Relaxed structures: Ba2SrV2O8

In Ba2SrV2O8, every Sr atom was replaced by Mg or Ca. Each began in the structure of Ba2SrV2O8, and the atoms and the lattice relaxed within its symmetry.

Ba2SrV2O8 (R-3m), relaxed in r2SCAN+D3(BJ):
{"group": "R-3m", "cell": {"a": 5.711, "c": 21.006}, "sites": [["Ba", "6c", 0, 0, 0.2032], ["O", "6c", 0, 0, 0.3235], ["O", "18h", 0.0062, 0.5031, 0.236], ["Sr", "3a", 0, 0, 0], ["V", "6c", 0, 0, 0.4036]]}

Ba2MgV2O8 (R-3m), unstable to distortion according to a learned potential, relaxed in PBEsol:
{"group": "R-3m", "cell": {"a": 5.658, "c": 20.12}, "sites": [["Ba", "6c", 0, 0, 0.1968], ["Mg", "3a", 0, 0, 0], ["O", "6c", 0, 0, 0.3145], ["O", "18h", 0.0044, 0.5022, 0.7549], ["V", "6c", 0, 0, 0.396]]}

Ba2MgV2O8 (R-3m), unstable to distortion according to a learned potential, relaxed in r2SCAN:
{"group": "R-3m", "cell": {"a": 5.697, "c": 20.24}, "sites": [["Ba", "6c", 0, 0, 0.1967], ["Mg", "3a", 0, 0, 0], ["O", "6c", 0, 0, 0.3145], ["O", "18h", 0.0023, 0.5012, 0.754], ["V", "6c", 0, 0, 0.3953]]}

Ba2MgV2O8 (R-3m), unstable to distortion according to a learned potential, relaxed in r2SCAN+D3(BJ):
{"group": "R-3m", "cell": {"a": 5.668, "c": 20.199}, "sites": [["Ba", "6c", 0, 0, 0.1966], ["Mg", "3a", 0, 0, 0], ["O", "6c", 0, 0, 0.3142], ["O", "18h", 0.0035, 0.5017, 0.754], ["V", "6c", 0, 0, 0.3952]]}

Ba2CaV2O8 (R-3m), unstable to distortion according to a learned potential, relaxed in PBEsol:
{"group": "R-3m", "cell": {"a": 5.665, "c": 20.629}, "sites": [["Ba", "6c", 0, 0, 0.2013], ["Ca", "3a", 0, 0, 0], ["O", "6c", 0, 0, 0.32], ["O", "18h", 0.0011, 0.5005, 0.2389], ["V", "6c", 0, 0, 0.4009]]}

Ba2CaV2O8 (R-3m), unstable to distortion according to a learned potential, relaxed in r2SCAN:
{"group": "R-3m", "cell": {"a": 5.711, "c": 20.779}, "sites": [["Ba", "6c", 0, 0, 0.2014], ["Ca", "3a", 0, 0, 0], ["O", "6c", 0, 0, 0.3203], ["O", "18h", 0.0036, 0.5018, 0.2395], ["V", "6c", 0, 0, 0.4006]]}

Ba2CaV2O8 (R-3m), unstable to distortion according to a learned potential, relaxed in r2SCAN+D3(BJ):
{"group": "R-3m", "cell": {"a": 5.68, "c": 20.736}, "sites": [["Ba", "6c", 0, 0, 0.2013], ["Ca", "3a", 0, 0, 0], ["O", "6c", 0, 0, 0.3201], ["O", "18h", 0.0025, 0.5012, 0.2394], ["V", "6c", 0, 0, 0.4005]]}

Ba2CaV2O8 (R-3m), held on the lattice of Ba2SrV2O8, relaxed in HSE06:
{"group": "R-3m", "cell": {"a": 5.761, "c": 20.953}, "sites": [["Ba", "6c", 0, 0, 0.2027], ["Ca", "3a", 0, 0, 0], ["O", "6c", 0, 0, 0.3214], ["O", "18h", 0.0078, 0.5039, 0.2398], ["V", "6c", 0, 0, 0.4006]]}

Ba2CaV2O8 (R-3m), held on the lattice of Ba2SrV2O8, relaxed in PBEsol:
{"group": "R-3m", "cell": {"a": 5.693, "c": 20.89}, "sites": [["Ba", "6c", 0, 0, 0.2023], ["Ca", "3a", 0, 0, 0], ["O", "6c", 0, 0, 0.3206], ["O", "18h", 0.0025, 0.5012, 0.2391], ["V", "6c", 0, 0, 0.4008]]}

Ba2CaV2O8 (R-3m), held on the lattice of Ba2SrV2O8, relaxed in r2SCAN:
{"group": "R-3m", "cell": {"a": 5.741, "c": 21.054}, "sites": [["Ba", "6c", 0, 0, 0.2025], ["Ca", "3a", 0, 0, 0], ["O", "6c", 0, 0, 0.321], ["O", "18h", 0.005, 0.5025, 0.2397], ["V", "6c", 0, 0, 0.4005]]}

Ba2CaV2O8 (R-3m), held on the lattice of Ba2SrV2O8, relaxed in r2SCAN+D3(BJ):
{"group": "R-3m", "cell": {"a": 5.711, "c": 21.007}, "sites": [["Ba", "6c", 0, 0, 0.2023], ["Ca", "3a", 0, 0, 0], ["O", "6c", 0, 0, 0.3208], ["O", "18h", 0.0039, 0.502, 0.2396], ["V", "6c", 0, 0, 0.4004]]}
